Monoclinic MgCd2MnS4 from first principles

The starting structure is that of CdMnSe2 (P3m1), with Se replaced by S and half of the Mn replaced by Mg in one ordered arrangement.

How was it computed?
PBEsol: plane-wave DFT (VASP), gave the structure
HSE06: hybrid DFT (VASP), at the PBEsol geometry
MACE-MPA-0: machine-learned potential, relaxed for itself

Computing times, on virtual CPUs of a shared server
Method | k-points | One run
PBEsol (VASP) | 4×6×3 | not given
r2SCAN (Quantum ESPRESSO) | 4×6×3 | 9.5 min on 16 CPUs
HSE06 (VASP) | 2×3×2 | not given
MACE-MPA-0 | n/a | under 1 s on 1 CPU
One run is the wall time to compute the 8-atom cell from scratch, at fixed geometry with those k-points, plus any analysis of its bands, orbitals and charges, which differs between methods.

The formation energy's elemental references include antiferromagnetic fcc Mn and the S8 molecule. The spins were started parallel, and another order may lie lower.

Where are the atoms?
The crystal is monoclinic (Pm). Its primitive cell in POSCAR format:
MgCd2MnS4
1.0
6.5562 0 0
0 0 -4.0548
-0.0082 6.9904 0
Mg S Mn Cd
1 4 1 2
Direct
0.9955 0 0
0.8875 0.5 0.1727
0.3685 0 0.9997
0.8891 0 0.66
0.3573 0.5 0.5013
0.9956 0.5 0.4997
0.5025 0.5 0.169
0.5039 0 0.6642

Mg has 4 S at 2.45 to 2.48 Å; Mn has 4 S at 2.37 to 2.42 Å; Cd has 4 S at 2.51 to 2.53 Å.

What is known of its stability?
At 0 K, PBEsol finds no imaginary vibration at the zone centre.

What does the calculation predict?
Property | PBEsol | HSE06 | MACE-MPA-0
Band gap (eV) | 0.91 | 2.53 | n/a
Formation energy (eV/atom) | −0.768 | n/a | −0.825
Spin moment per atom (μB) | 0.63 | 0.62 | n/a
Volume per atom (Å³) | 23.23 | n/a | 24.41
Bulk modulus (GPa) | 61 | n/a | 54
Harmonic-mean electron mass (m_e) | 0.152 | n/a | n/a

In PBEsol the valence edge is mainly Mn d and S p; the conduction edge is mainly S s and Cd s.